Trigonal Na2FI from first principles

This crystal was derived from Li2FCl (P3m1; itself made from LiF by substitution) by replacing Cl by I, then replacing Li by Na.

Method
PBE: plane-wave DFT (VASP), gave the structure
G0W0@LDA: many-body GW (ABINIT), at the PBE geometry
r2SCAN: meta-GGA DFT (our DFT code), relaxed for itself

Computing times, on virtual CPUs of a shared Intel Xeon (Granite Rapids) server
Method | k-points | One run
PBE (VASP) | 7×7×4 | not given
r2SCAN (our DFT code) | 7×7×4 | 24 s on 1 CPU
G0W0@LDA (ABINIT) | 3×3×2 | not given
One run is the wall time to compute the 4-atom cell from scratch, at fixed geometry with those k-points, plus any analysis of its bands, orbitals and charges, which differs between methods.

A machine-learned potential finds that this structure, once disturbed, distorts and gains at least 67 meV per atom. The G0W0@LDA gap is rough, as its k-mesh is coarse. Spin-orbit coupling is left out of the properties listed below, though the crystal holds I. The formation energy's elemental references include the I2 molecule.

Structure
The crystal is trigonal (P3m1). Its primitive cell in fractional coordinates:
a, b, c = 4.306, 4.306, 7.436 Å; α, β, γ = 90°, 90°, 120°
Na 0 0 0.3003
Na 0.3333 0.6667 0.9276
F 0 0 0.0077
I 0.3333 0.6667 0.5145

Properties
Property | PBE | G0W0@LDA | r2SCAN
Band gap (eV) | 2.30 | 4.69 | 2.76
Formation energy (eV/atom) | −1.842 | n/a | −2.011
Volume per atom (Å³) | 29.85 | n/a | 28.81
Harmonic-mean electron mass (m_e) | 0.490 | n/a | 0.506
Mean electronic permittivity | 2.41 | n/a | 2.33
Highest TO phonon at Γ (cm⁻¹) | 315 | n/a | 339

In PBE the gap is direct; the valence edge is mainly I p; the conduction edge is mainly Na s.

Stability
At 0 K, PBE finds it unstable against strain, though r2SCAN finds no imaginary vibration at the zone centre.